Crystal record: K4ReN3 (C2/c)

This crystal was derived from Na4ReN3 (Cc) by replacing Na by K.

Method
The geometry is from HSE06 (our DFT code, 420 eV cutoff) under symmetry constraints. Single-point runs followed with r2SCAN+SOC (our DFT code). Values from r2SCAN (our DFT code) follow a separate relaxation.

Computing times, on virtual CPUs of a shared Intel Xeon server
Method | k-points | One run
HSE06 (our DFT code) | 3×3×2 | 3.7 min on 2 CPUs
r2SCAN (our DFT code) | 5×5×3 | 2.7 min on 4 CPUs
SCAN+rVV10 (VASP) | 5×5×3 | not given
r2SCAN+SOC (our DFT code) | 5×5×3 | 11 min on 2 CPUs
One run is the wall time to compute the 16-atom cell from scratch, at fixed geometry with those k-points, plus any analysis of its bands, orbitals and charges, which differs between methods. Semilocal runs correct the energies, forces and stresses of HSE06 (our DFT code) for a coarse k-mesh, and a single run's time leaves them out.

An atom moved by 0.9 Å as the cell relaxed, so its bonds may not be those that it was built with. The HSE06 k-mesh is coarse, which can put its gap about 0.05 eV off.

Properties
Property | Method and value
Band gap (eV) | HSE06 gives 3.37, r2SCAN gives 2.92, r2SCAN+SOC gives 2.78
Formation energy (eV/atom) | HSE06 gives −0.231, r2SCAN gives −0.388
Volume per atom (Å³) | HSE06 gives 22.85, r2SCAN gives 22.59
Harmonic-mean electron mass (m_e) | r2SCAN gives 1.269
Highest TO phonon at Γ (cm⁻¹) | HSE06 gives 975, r2SCAN gives 952

In HSE06 the gap is nearly direct.

Stability
At 0 K, HSE06 finds it unstable, with imaginary vibration at the zone centre (down to 50i cm⁻¹).

Structure
The crystal is monoclinic (C2/c). Its primitive cell in POSCAR format:
K4ReN3
1.0
2.7297 -3.4473 5.2648
2.7297 3.4473 5.2648
-10.1954 0 -0.236
N K Re
6 8 2
Direct
0.5598 0.5384 0.875
0.5384 0.5598 0.375
0.2589 0.2374 0.6949
0.2374 0.2589 0.1949
0.0225 0.7748 0.785
0.7748 0.0225 0.285
0.8183 0.1598 0.995
0.1598 0.8183 0.495
0.7559 0.4838 0.6694
0.4838 0.7559 0.1694
0.0414 0.3135 0.4005
0.3135 0.0414 0.9005
0.9789 0.6375 0.075
0.6375 0.9789 0.575
0.2822 0.515 0.785
0.515 0.2822 0.285

Re has 3 N at 1.79 Å.